Relaxed structures: GeSi4C4Sn

In GeSi4C4Sn, one Ge atom in 4 was replaced by Ga, Pb or Bi. All runs used one cell of 40 atoms, in which the atoms and the lattice relaxed.

Ga substituting for Ge in GeSi4C4Sn (I-4), 1 in 4, spin-polarized, relaxed in r2SCAN:
{"group": "I-4", "cell": {"a": 10.51, "c": 9.528}, "sites": [["C", "8g", 0.0904, 0.3008, 0.4817], ["C", "8g", 0.0915, 0.8009, 0.7334], ["C", "8g", 0.0918, 0.3015, 0.9829], ["C", "8g", 0.0926, 0.8011, 0.2311], ["Ga", "2b", 0, 0, 0.5], ["Ge", "2a", 0, 0, 0], ["Ge", "2c", 0, 0.5, 0.25], ["Ge", "2d", 0, 0.5, 0.75], ["Si", "8g", 0.0508, 0.1644, 0.3531], ["Si", "8g", 0.0514, 0.1651, 0.8555], ["Si", "8g", 0.0514, 0.6649, 0.1048], ["Si", "8g", 0.0517, 0.6652, 0.6048], ["Sn", "8g", 0.2493, 0.2497, 0.6248]]}

Ga substituting for Ge in GeSi4C4Sn (I-4), 1 in 4, spin-polarized, relaxed in PBEsol:
{"group": "I-4", "cell": {"a": 10.492, "c": 9.51}, "sites": [["C", "8g", 0.0907, 0.3012, 0.4814], ["C", "8g", 0.0916, 0.8009, 0.7329], ["C", "8g", 0.0921, 0.3011, 0.9829], ["C", "8g", 0.0928, 0.8011, 0.2314], ["Ga", "2b", 0, 0, 0.5], ["Ge", "2a", 0, 0, 0], ["Ge", "2c", 0, 0.5, 0.25], ["Ge", "2d", 0, 0.5, 0.75], ["Si", "8g", 0.0508, 0.1653, 0.3532], ["Si", "8g", 0.0511, 0.6658, 0.1043], ["Si", "8g", 0.0513, 0.1656, 0.8546], ["Si", "8g", 0.0517, 0.6658, 0.604], ["Sn", "8g", 0.2492, 0.25, 0.6248]]}

Pb substituting for Ge in GeSi4C4Sn (I-4), 1 in 4, relaxed in r2SCAN:
{"group": "I-4", "cell": {"a": 10.563, "c": 9.584}, "sites": [["C", "8g", 0.0897, 0.3045, 0.4823], ["C", "8g", 0.0925, 0.799, 0.2284], ["C", "8g", 0.0932, 0.301, 0.9821], ["C", "8g", 0.0937, 0.8001, 0.7358], ["Ge", "2a", 0, 0, 0], ["Ge", "2c", 0, 0.5, 0.25], ["Ge", "2d", 0, 0.5, 0.75], ["Pb", "2b", 0, 0, 0.5], ["Si", "8g", 0.0497, 0.6637, 0.1026], ["Si", "8g", 0.0516, 0.1646, 0.8561], ["Si", "8g", 0.0529, 0.665, 0.6061], ["Si", "8g", 0.0534, 0.1746, 0.3459], ["Sn", "8g", 0.2472, 0.249, 0.6231]]}

Pb substituting for Ge in GeSi4C4Sn (I-4), 1 in 4, relaxed in PBEsol:
{"group": "I-4", "cell": {"a": 10.537, "c": 9.574}, "sites": [["C", "8g", 0.0897, 0.3043, 0.4823], ["C", "8g", 0.0929, 0.799, 0.2283], ["C", "8g", 0.0935, 0.3009, 0.982], ["C", "8g", 0.0939, 0.8002, 0.7357], ["Ge", "2a", 0, 0, 0], ["Ge", "2c", 0, 0.5, 0.25], ["Ge", "2d", 0, 0.5, 0.75], ["Pb", "2b", 0, 0, 0.5], ["Si", "8g", 0.0496, 0.6643, 0.1018], ["Si", "8g", 0.0515, 0.1652, 0.8554], ["Si", "8g", 0.0528, 0.6659, 0.6056], ["Si", "8g", 0.0533, 0.1755, 0.345], ["Sn", "8g", 0.2471, 0.2489, 0.623]]}

Bi substituting for Ge in GeSi4C4Sn (I-4), 1 in 4, relaxed in r2SCAN:
{"group": "I-4", "cell": {"a": 10.554, "c": 9.591}, "sites": [["Bi", "2b", 0, 0, 0.5], ["C", "8g", 0.0903, 0.3039, 0.482], ["C", "8g", 0.0922, 0.8001, 0.2294], ["C", "8g", 0.0928, 0.3012, 0.9817], ["C", "8g", 0.093, 0.8005, 0.7347], ["Ge", "2a", 0, 0, 0], ["Ge", "2c", 0, 0.5, 0.25], ["Ge", "2d", 0, 0.5, 0.75], ["Si", "8g", 0.0495, 0.6643, 0.1033], ["Si", "8g", 0.0515, 0.1651, 0.8556], ["Si", "8g", 0.0526, 0.6647, 0.6061], ["Si", "8g", 0.0555, 0.1785, 0.3422], ["Sn", "8g", 0.248, 0.249, 0.6237]]}

Bi substituting for Ge in GeSi4C4Sn (I-4), 1 in 4, relaxed in PBEsol:
{"group": "I-4", "cell": {"a": 10.527, "c": 9.582}, "sites": [["Bi", "2b", 0, 0, 0.5], ["C", "8g", 0.0902, 0.3038, 0.4821], ["C", "8g", 0.0928, 0.8, 0.2292], ["C", "8g", 0.093, 0.301, 0.9816], ["C", "8g", 0.0933, 0.8005, 0.7347], ["Ge", "2a", 0, 0, 0], ["Ge", "2c", 0, 0.5, 0.25], ["Ge", "2d", 0, 0.5, 0.75], ["Si", "8g", 0.0495, 0.665, 0.1024], ["Si", "8g", 0.0512, 0.1657, 0.855], ["Si", "8g", 0.0526, 0.6655, 0.6055], ["Si", "8g", 0.0554, 0.1794, 0.3415], ["Sn", "8g", 0.2479, 0.2489, 0.6234]]}
